Relaxed structures: ThSbTe

Biaxial strain was applied to ThSbTe in the (100) plane. Positive strain is tensile. Indices refer to the conventional cell of the ordered crystal (P4/nmm). The atoms and the rest of the lattice relaxed, so that the only stress is the imposed one.

ThSbTe (P4/nmm), relaxed in LDA (our DFT code):
{"group": "P4/nmm", "origin": 2, "cell": {"a": 4.351, "c": 8.986}, "sites": [["Sb", "2a", 0.25, 0.75, 0], ["Te", "2c", 0.25, 0.25, 0.3681], ["Th", "2c", 0.25, 0.25, 0.7317]]}

ThSbTe (P4/nmm), -2% biaxial strain in the (100) plane, relaxed in r2SCAN (our DFT code):
{"group": "Pmmn", "origin": 2, "cell": {"a": 4.36, "b": 4.54, "c": 8.992}, "sites": [["Sb", "2a", 0.25, 0.25, 0.0023], ["Te", "2b", 0.25, 0.75, 0.6308], ["Th", "2b", 0.25, 0.75, 0.2652]]}

ThSbTe (P4/nmm), -2% biaxial strain in the (100) plane, relaxed in PBEsol (VASP):
{"group": "Pmmn", "origin": 2, "cell": {"a": 4.291, "b": 4.481, "c": 8.871}, "sites": [["Sb", "2a", 0.25, 0.25, 0.0027], ["Te", "2b", 0.25, 0.75, 0.6339], ["Th", "2b", 0.25, 0.75, 0.2701]]}

ThSbTe (P4/nmm), -1% biaxial strain in the (100) plane, relaxed in r2SCAN (our DFT code):
{"group": "Pmmn", "origin": 2, "cell": {"a": 4.405, "b": 4.494, "c": 9.084}, "sites": [["Sb", "2a", 0.25, 0.25, 0.0011], ["Te", "2b", 0.25, 0.75, 0.6301], ["Th", "2b", 0.25, 0.75, 0.264]]}

ThSbTe (P4/nmm), -1% biaxial strain in the (100) plane, relaxed in PBEsol (VASP):
{"group": "Pmmn", "origin": 2, "cell": {"a": 4.335, "b": 4.431, "c": 8.962}, "sites": [["Sb", "2a", 0.25, 0.25, 0.0014], ["Te", "2b", 0.25, 0.75, 0.6326], ["Th", "2b", 0.25, 0.75, 0.2688]]}

ThSbTe (P4/nmm), +1% biaxial strain in the (100) plane, relaxed in r2SCAN (our DFT code):
{"group": "Pmmn", "origin": 2, "cell": {"a": 4.405, "b": 4.494, "c": 9.268}, "sites": [["Sb", "2a", 0.25, 0.25, 0.0011], ["Te", "2b", 0.25, 0.75, 0.6293], ["Th", "2b", 0.25, 0.75, 0.2618]]}

ThSbTe (P4/nmm), +1% biaxial strain in the (100) plane, relaxed in PBEsol (VASP):
{"group": "Pmmn", "origin": 2, "cell": {"a": 4.326, "b": 4.423, "c": 9.143}, "sites": [["Sb", "2a", 0.25, 0.25, 0.0013], ["Te", "2b", 0.25, 0.75, 0.6304], ["Th", "2b", 0.25, 0.75, 0.2665]]}

ThSbTe (P4/nmm), +2% biaxial strain in the (100) plane, relaxed in r2SCAN (our DFT code):
{"group": "Pmmn", "origin": 2, "cell": {"a": 4.359, "b": 4.538, "c": 9.359}, "sites": [["Sb", "2a", 0.25, 0.25, 0.0021], ["Te", "2b", 0.25, 0.75, 0.6292], ["Th", "2b", 0.25, 0.75, 0.2609]]}

ThSbTe (P4/nmm), +2% biaxial strain in the (100) plane, relaxed in PBEsol (VASP):
{"group": "Pmmn", "origin": 2, "cell": {"a": 4.277, "b": 4.467, "c": 9.233}, "sites": [["Sb", "2a", 0.25, 0.25, 0.0024], ["Te", "2b", 0.25, 0.75, 0.6296], ["Th", "2b", 0.25, 0.75, 0.2654]]}

ThSbTe (P4/nmm), +2% biaxial strain in the (100) plane, relaxed in LDA (our DFT code):
{"group": "Pmmn", "origin": 2, "cell": {"a": 4.251, "b": 4.438, "c": 9.165}, "sites": [["Sb", "2a", 0.25, 0.25, 0.0023], ["Te", "2b", 0.25, 0.75, 0.6301], ["Th", "2b", 0.25, 0.75, 0.2662]]}

ThSbTe (P4/nmm), +2% biaxial strain in the (100) plane, other dimensions held, relaxed in r2SCAN (our DFT code):
{"group": "Pmmn", "origin": 2, "cell": {"a": 4.449, "b": 4.538, "c": 9.359}, "sites": [["Sb", "2a", 0.25, 0.25, 0.0009], ["Te", "2b", 0.25, 0.75, 0.6297], ["Th", "2b", 0.25, 0.75, 0.26]]}

ThSbTe (P4/nmm), +2% biaxial strain in the (100) plane, other dimensions held, relaxed in PBEsol (VASP):
{"group": "Pmmn", "origin": 2, "cell": {"a": 4.379, "b": 4.467, "c": 9.233}, "sites": [["Sb", "2a", 0.25, 0.25, 0.0011], ["Te", "2b", 0.25, 0.75, 0.6306], ["Th", "2b", 0.25, 0.75, 0.2648]]}
